Relaxed structures: AuCd

Biaxial strain was applied to AuCd in the (001) plane. Positive strain is tensile. The atoms and the rest of the lattice relaxed, so that the only stress is the imposed one.

AuCd (Pm-3m), unstable to distortion according to a learned potential, relaxed in revPBE (SIESTA):
{"group": "Pm-3m", "cell": {"a": 3.407}, "sites": [["Au", "1a", 0, 0, 0], ["Cd", "1b", 0.5, 0.5, 0.5]]}

AuCd (Pm-3m), +0.8% biaxial strain in the (001) plane, relaxed in PBEsol (Quantum ESPRESSO):
{"group": "P4/mmm", "cell": {"a": 3.346, "c": 3.268}, "sites": [["Au", "1a", 0, 0, 0], ["Cd", "1d", 0.5, 0.5, 0.5]]}

AuCd (Pm-3m), +0.8% biaxial strain in the (001) plane, relaxed in PBE (GPAW):
{"group": "P4/mmm", "cell": {"a": 3.413, "c": 3.341}, "sites": [["Au", "1a", 0, 0, 0], ["Cd", "1d", 0.5, 0.5, 0.5]]}

AuCd (Pm-3m), +0.8% biaxial strain in the (001) plane, relaxed in revPBE (SIESTA):
{"group": "P4/mmm", "cell": {"a": 3.435, "c": 3.37}, "sites": [["Au", "1a", 0, 0, 0], ["Cd", "1d", 0.5, 0.5, 0.5]]}

AuCd (Pm-3m), +1.6% biaxial strain in the (001) plane, relaxed in PBEsol (Quantum ESPRESSO):
{"group": "P4/mmm", "cell": {"a": 3.373, "c": 3.216}, "sites": [["Au", "1a", 0, 0, 0], ["Cd", "1d", 0.5, 0.5, 0.5]]}

AuCd (Pm-3m), +1.6% biaxial strain in the (001) plane, relaxed in PBE (GPAW):
{"group": "P4/mmm", "cell": {"a": 3.44, "c": 3.289}, "sites": [["Au", "1a", 0, 0, 0], ["Cd", "1d", 0.5, 0.5, 0.5]]}

AuCd (Pm-3m), +1.6% biaxial strain in the (001) plane, relaxed in revPBE (SIESTA):
{"group": "P4/mmm", "cell": {"a": 3.462, "c": 3.322}, "sites": [["Au", "1a", 0, 0, 0], ["Cd", "1d", 0.5, 0.5, 0.5]]}

AuCd (Pm-3m), +2.4% biaxial strain in the (001) plane, relaxed in PBEsol (Quantum ESPRESSO) (doubtful: the k-mesh, or the interpolation on it, may be too coarse):
{"group": "P4/mmm", "cell": {"a": 3.399, "c": 3.179}, "sites": [["Au", "1a", 0, 0, 0], ["Cd", "1d", 0.5, 0.5, 0.5]]}

AuCd (Pm-3m), +2.4% biaxial strain in the (001) plane, relaxed in PBE (GPAW):
{"group": "P4/mmm", "cell": {"a": 3.467, "c": 3.244}, "sites": [["Au", "1a", 0, 0, 0], ["Cd", "1d", 0.5, 0.5, 0.5]]}

AuCd (Pm-3m), +2.4% biaxial strain in the (001) plane, relaxed in r2SCAN (VASP):
{"group": "P4/mmm", "cell": {"a": 3.438, "c": 3.219}, "sites": [["Au", "1a", 0, 0, 0], ["Cd", "1d", 0.5, 0.5, 0.5]]}

AuCd (Pm-3m), +2.4% biaxial strain in the (001) plane, relaxed in revPBE (SIESTA):
{"group": "P4/mmm", "cell": {"a": 3.489, "c": 3.282}, "sites": [["Au", "1a", 0, 0, 0], ["Cd", "1d", 0.5, 0.5, 0.5]]}

AuCd (Pm-3m), +2.4% biaxial strain in the (001) plane, other dimensions held, relaxed in PBEsol (Quantum ESPRESSO):
{"group": "P4/mmm", "cell": {"a": 3.399, "c": 3.32}, "sites": [["Au", "1a", 0, 0, 0], ["Cd", "1d", 0.5, 0.5, 0.5]]}

AuCd (Pm-3m), +2.4% biaxial strain in the (001) plane, other dimensions held, relaxed in PBE (GPAW):
{"group": "P4/mmm", "cell": {"a": 3.467, "c": 3.386}, "sites": [["Au", "1a", 0, 0, 0], ["Cd", "1d", 0.5, 0.5, 0.5]]}

AuCd (Pm-3m), +2.4% biaxial strain in the (001) plane, other dimensions held, relaxed in revPBE (SIESTA):
{"group": "P4/mmm", "cell": {"a": 3.489, "c": 3.407}, "sites": [["Au", "1a", 0, 0, 0], ["Cd", "1d", 0.5, 0.5, 0.5]]}
